Crystal record: Na2OsZnC6N6 (Fm-3m)

Na2OsZnC6N6 was built from Cs2OsZnC6N6 (Fm-3m) by replacing Cs by Na.

Method
r2SCAN: meta-GGA DFT (VASP), gave the structure
HSE06: hybrid DFT (VASP), relaxed for itself
PBEsol: plane-wave DFT (GPAW), relaxed for itself

Computing times, on virtual CPUs of a shared Intel Xeon server
Method | k-points | One run
r2SCAN (VASP) | 5×5×5 | not given
PBEsol (GPAW) | 5×5×5 | 4.5 min on 6 CPUs
TASK (VASP) | 5×5×5 | not given
MS2 (GPAW) | 5×5×5 | 37 min on 8 CPUs
HSE06 (VASP) | 2×2×2 | not given
DD-r2SCANH (VASP) | 3×3×3 | not given
One run is the wall time to compute the 16-atom cell from scratch, at fixed geometry with those k-points, plus any analysis of its bands, orbitals and charges, which differs between methods. One run of DD-r2SCANH (VASP) leaves out the run for its permittivity. Semilocal runs correct the energies, forces and stresses of HSE06 (VASP) for a coarse k-mesh, and a single run's time leaves them out.

A machine-learned potential finds that this structure, once disturbed, distorts and gains at least 89 meV per atom. Spin-orbit coupling is left out of the properties listed below, though the crystal holds Os. The formation energy's elemental references include diamond-cubic C. Optical values are for the mean permittivity over polarisations, from direct transitions, broadened by 0.1 eV or more, and lack excitons, local fields and phonons. They have a k-mesh of their own (8×8×8), which can leave them a few per cent off. For HSE06 they come from its own bands, often on a coarser mesh. The onset of absorption is not the band gap. In tests on known crystals, it was typically 23% too low in PBEsol and 8% too low in r2SCAN, but 9% too high with the hybrid HSE06. The HSE06 k-mesh is coarse, which can put its gap about 0.05 eV off.

Properties
Property | r2SCAN | HSE06 | PBEsol
Band gap (eV) | 2.99 | 3.44 | 2.60
Formation energy (eV/atom) | −0.091 | −0.037 | 0.043
Volume per atom (Å³) | 18.57 | 18.72 | 18.28
Onset of strong absorption (10 per μm), in eV | 4.90 | 5.82 | 4.53

In r2SCAN the gap is indirect; the valence edge is mainly Os d and N p; the conduction edge is mainly Na s. TASK in the program VASP disagrees on the band gap, giving 5.27 eV. The hybrid DD-r2SCANH in the program VASP disagrees on the band gap, giving 5.16 eV.

Stability
At 0 K, local-orbital PBEsol in the program SIESTA finds it unstable, with imaginary vibration at the zone centre (down to 96i cm⁻¹).

Structure
data_Na2OsZnC6N6
_symmetry_space_group_name_H-M 'Fm-3m'
_symmetry_Int_Tables_number 225
_cell_length_a 10.592
_cell_length_b 10.592
_cell_length_c 10.592
_cell_angle_alpha 90
_cell_angle_beta 90
_cell_angle_gamma 90
loop_
_atom_site_label
_atom_site_fract_x
_atom_site_fract_y
_atom_site_fract_z
C1 0 0 0.3099
N1 0 0 0.1993
Zn1 0 0 0
Na1 0.25 0.25 0.25
Os1 0 0 0.5